Relaxed structures: SiC

Biaxial strain was applied to SiC in the (0001) plane. Positive strain is tensile. The atoms and the rest of the lattice relaxed, so that the only stress is the imposed one.

SiC (R3m), -2.4% biaxial strain in the (0001) plane, relaxed in PBE (VASP):
{"group": "R3m", "cell": {"a": 3.021, "c": 61.022}, "sites": [["C", "3a", 0, 0, 0.0939], ["C", "3a", 0, 0, 0.2606], ["C", "3a", 0, 0, 0.344], ["C", "3a", 0, 0, 0.4689], ["C", "3a", 0, 0, 0.5523], ["C", "3a", 0, 0, 0.719], ["C", "3a", 0, 0, 0.8439], ["C", "3a", 0, 0, 0.9689], ["Si", "3a", 0, 0, 0.1249], ["Si", "3a", 0, 0, 0.2916], ["Si", "3a", 0, 0, 0.375], ["Si", "3a", 0, 0, 0.4999], ["Si", "3a", 0, 0, 0.5833], ["Si", "3a", 0, 0, 0.75], ["Si", "3a", 0, 0, 0.8749], ["Si", "3a", 0, 0, 0]]}

SiC (R3m), -1.2% biaxial strain in the (0001) plane, relaxed in PBE (VASP):
{"group": "R3m", "cell": {"a": 3.058, "c": 60.87}, "sites": [["C", "3a", 0, 0, 0.0312], ["C", "3a", 0, 0, 0.1562], ["C", "3a", 0, 0, 0.2811], ["C", "3a", 0, 0, 0.4478], ["C", "3a", 0, 0, 0.5312], ["C", "3a", 0, 0, 0.6561], ["C", "3a", 0, 0, 0.7395], ["C", "3a", 0, 0, 0.9061], ["Si", "3a", 0, 0, 0.125], ["Si", "3a", 0, 0, 0.25], ["Si", "3a", 0, 0, 0.4166], ["Si", "3a", 0, 0, 0.5], ["Si", "3a", 0, 0, 0.6249], ["Si", "3a", 0, 0, 0.7083], ["Si", "3a", 0, 0, 0.875], ["Si", "3a", 0, 0, 0]]}

SiC (R3m), +2.4% biaxial strain in the (0001) plane, other dimensions held, relaxed in PBE (VASP):
{"group": "R3m", "cell": {"a": 3.17, "c": 60.727}, "sites": [["C", "3a", 0, 0, 0.0313], ["C", "3a", 0, 0, 0.1564], ["C", "3a", 0, 0, 0.2812], ["C", "3a", 0, 0, 0.4479], ["C", "3a", 0, 0, 0.5313], ["C", "3a", 0, 0, 0.6562], ["C", "3a", 0, 0, 0.7396], ["C", "3a", 0, 0, 0.9063], ["Si", "3a", 0, 0, 0.1249], ["Si", "3a", 0, 0, 0.2498], ["Si", "3a", 0, 0, 0.4165], ["Si", "3a", 0, 0, 0.4999], ["Si", "3a", 0, 0, 0.6248], ["Si", "3a", 0, 0, 0.7082], ["Si", "3a", 0, 0, 0.8749], ["Si", "3a", 0, 0, 0.9998]]}
